Magnetic moments of HoCo4Sn12 (Im-3)

The starting structure is that of EuPt4Ge12 (Im-3), with Eu replaced by Ho, Pt replaced by Co, and Ge replaced by Sn.

Method
VASP relaxed the atoms and the lattice in PBE, with PBE PAW potentials (Co, Sn_d, Ho_3), a 520 eV cutoff, Gaussian smearing of 0.1 eV and 4×4×4 k-points along the computed cell's own vectors. The spins are collinear and spin–orbit coupling is left out, so no moment has an orbital part. An atom's moment is the part within a sphere round it, so the atoms' moments needn't add up to the cell's.

Computing times, on virtual CPUs of a shared Intel Xeon server
Method | k-points | Work | Runs | Total CPU time
PBE (VASP) | 4×4×4 | 1 cell of 17 atoms, relaxed | 5 | 3.3 h
A total includes any relaxation, mostly from another method's geometry, and further runs for band edges, spin states, other properties or references, whose cells and meshes can differ.

A machine-learned potential finds that the relaxed structure, once disturbed, distorts and gains about 8 meV per atom or more. The 4f electrons of Ho are frozen in the core, as in Ho³⁺, so no computed moment includes theirs. By Hund's rules the free ion has 10 μB, from spin and orbit together, and a crystal's field can lower that. The PBE formation energy is against the pure elements, each relaxed by the same method, and has no fitted corrections. In a test on known compounds, such values lay typically 0.05 eV per atom from measured enthalpies, and over 0.18 in one case of ten. It doesn't show whether the crystal is stable against other compounds.

Structure
The crystal is cubic (Im-3). Its 17-atom cell in fractional coordinates:
a, b, c = 7.988, 7.988, 7.988 Å; α, β, γ = 109.47°, 109.47°, 109.47°
Co 0.5 0 0
Co 0 0.5 0
Co 0 0 0.5
Co 0.5 0.5 0.5
Sn 0.3275 0.4965 0.169
Sn 0.6725 0.8415 0.169
Sn 0.831 0.3275 0.1585
Sn 0.4965 0.169 0.3275
Sn 0.1585 0.831 0.3275
Sn 0.831 0.6725 0.5035
Sn 0.169 0.3275 0.4965
Sn 0.8415 0.169 0.6725
Sn 0.5035 0.831 0.6725
Sn 0.169 0.6725 0.8415
Sn 0.3275 0.1585 0.831
Sn 0.6725 0.5035 0.831
Ho 0 0 0

Spin moments in μB, without the 4f electrons of Ho, in the same order of atoms:
PBE: 0.02 0.02 0.02 0.02 0.00 0.00 0.00 0.00 0.00 0.00 0.00 0.00 0.00 0.00 0.00 0.00 0.00

Results
Property | Method and value
Net spin moment of the 17-atom cell, without the 4f electrons of Ho | PBE gives 0.11 μB
Formation energy | PBE gives −0.068 eV/atom
Volume | PBE gives 23.08 Å³ per atom

In PBE the state given has no atom with a moment of 0.1 μB or more, and no gap or one of under 0.1 eV. Its spins started with sizes of 2.5 μB on Co. The crystal was first relaxed from a start with parallel spins, and two other patterns of signs were then tried at that geometry. Both ended with much the same moments as the first. An order that wasn't tried may lie lower. The relaxation kept the symmetry of the atoms and their starting spins. Any distortions of under 0.02 Å were then averaged out.